Tetragonal ScHfGa6 from first principles

The starting structure is a calculated one from the Alexandria database (agm005765226).

The geometry is from r2SCAN (our DFT code, 500 eV cutoff) under symmetry constraints. Values from PBEsol (our DFT code) and the machine-learned potential PET-OMat-S follow a separate relaxation.

Computing times, on virtual CPUs of a shared AMD EPYC server
Method | k-points | One run
r2SCAN (our DFT code) | 9×9×5 | 69 s on 1 CPU
PBEsol (our DFT code) | 9×9×5 | 30 s on 1 CPU
MS2 (GPAW) | 9×9×5 | not given
HSE06 (our DFT code) | 7×7×4 | 52 s on 4 CPUs
PET-OMat-S | n/a | under 1 s on 1 CPU
One run is the wall time to compute the 8-atom cell from scratch, at fixed geometry with those k-points, plus any analysis of its bands, orbitals and charges, which differs between methods.

The resistivity is only the part that phonons cause in a perfect, ordered crystal, by the Boltzmann equation with harmonic phonons and no thermal expansion. In tests, half of 74 compounds measured 1.1 to 2 times r2SCAN's value, or 1.2 to 2.1 times PBEsol's, in part from their defects. A quarter measured more, carbides often several times as much, and a few about a third less than was computed. Spin-orbit coupling is left out, and can matter with Hf: in tests with Ta, W, Re, Ir and Pt, leaving it out put the resistivity 4 to 36% low. The mean over directions is the inverse of the mean conductivity, and is near a polycrystal's value.

The crystal is tetragonal (P4/mmm). Its primitive cell in POSCAR format:
ScHfGa6
1.0
4.0682 0 0
0 4.0682 0
0 0 8.1216
Sc Ga Hf
1 6 1
Direct
0 0 0
0.5 0.5 0
0.5 0.5 0.5
0 0.5 0.2484
0 0.5 0.7516
0.5 0 0.2484
0.5 0 0.7516
0 0 0.5

Property | r2SCAN | PBEsol | PET-OMat-S
Formation energy (eV/atom) | −0.458 | −0.492 | −0.431
Volume per atom (Å³) | 16.80 | 16.53 | 17.46
Resistivity from phonons at 300 K (mean over directions), in μΩ cm | 12.8 | 12.1 | n/a
Bulk modulus (GPa) | n/a | 95 | 83

It has no band gap in r2SCAN. It has none in HSE06 either. Local-orbital vdW-DF2 in the program SIESTA disagrees on the formation energy, giving −0.205 eV/atom.

At 0 K, r2SCAN finds no imaginary vibration in a supercell of 144 atoms.